Relaxed structures: CoCu2Al2

In CoCu2Al2, one Co atom in 5 was replaced by Mn, Fe or Ni. All runs used one cell of 25 atoms, in which the atoms and the lattice relaxed.

CoCu2Al2 (I4mm), spin-polarized, relaxed in PBEsol:
{"group": "I4mm", "cell": {"a": 2.96, "c": 13.784}, "sites": [["Al", "2a", 0, 0, 0.2108], ["Al", "2a", 0, 0, 0.993], ["Co", "2a", 0, 0, 0.7974], ["Cu", "2a", 0, 0, 0.3979], ["Cu", "2a", 0, 0, 0.6009]]}

Mn substituting for Co in CoCu2Al2 (I4mm), 1 in 5, spin-polarized, relaxed in r2SCAN:
{"group": "I4", "cell": {"a": 6.604, "c": 14.221}, "sites": [["Al", "2a", 0, 0, 0.5868], ["Al", "2a", 0, 0, 0.8053], ["Al", "8c", 0.1032, 0.3113, 0.0929], ["Al", "8c", 0.1033, 0.2977, 0.3056], ["Co", "8c", 0.1103, 0.3043, 0.5032], ["Cu", "2a", 0, 0, 0.1969], ["Cu", "2a", 0, 0, 0.4046], ["Cu", "8c", 0.1025, 0.3113, 0.9015], ["Cu", "8c", 0.1025, 0.2976, 0.6993], ["Mn", "2a", 0, 0, 0.9964]]}

Mn substituting for Co in CoCu2Al2 (I4mm), 1 in 5, spin-polarized, relaxed in PBEsol:
{"group": "I4", "cell": {"a": 6.613, "c": 13.979}, "sites": [["Al", "2a", 0, 0, 0.5864], ["Al", "2a", 0, 0, 0.8062], ["Al", "8c", 0.103, 0.3105, 0.0924], ["Al", "8c", 0.1032, 0.298, 0.3058], ["Co", "8c", 0.1108, 0.3042, 0.5033], ["Cu", "2a", 0, 0, 0.1969], ["Cu", "2a", 0, 0, 0.4043], ["Cu", "8c", 0.1021, 0.3111, 0.9015], ["Cu", "8c", 0.1028, 0.2968, 0.6996], ["Mn", "2a", 0, 0, 0.9958]]}

Ni substituting for Co in CoCu2Al2 (I4mm), 1 in 5, spin-polarized, relaxed in r2SCAN:
{"group": "I4", "cell": {"a": 6.62, "c": 13.967}, "sites": [["Al", "2a", 0, 0, 0.2087], ["Al", "2a", 0, 0, 0.9895], ["Al", "8c", 0.0995, 0.3029, 0.4899], ["Al", "8c", 0.1009, 0.2999, 0.7061], ["Co", "8c", 0.103, 0.2988, 0.9025], ["Cu", "2a", 0, 0, 0.5979], ["Cu", "2a", 0, 0, 0.8026], ["Cu", "8c", 0.1002, 0.304, 0.3026], ["Cu", "8c", 0.1018, 0.2982, 0.0988], ["Ni", "2a", 0, 0, 0.4013]]}

Ni substituting for Co in CoCu2Al2 (I4mm), 1 in 5, spin-polarized, relaxed in PBEsol:
{"group": "I4", "cell": {"a": 6.632, "c": 13.766}, "sites": [["Al", "2a", 0, 0, 0.5895], ["Al", "2a", 0, 0, 0.8053], ["Al", "8c", 0.0998, 0.3003, 0.3073], ["Al", "8c", 0.1008, 0.3015, 0.0895], ["Co", "8c", 0.0994, 0.3003, 0.5024], ["Cu", "2a", 0, 0, 0.1993], ["Cu", "2a", 0, 0, 0.4023], ["Cu", "8c", 0.1, 0.299, 0.902], ["Cu", "8c", 0.1016, 0.3013, 0.6991], ["Ni", "2a", 0, 0, 0.0019]]}
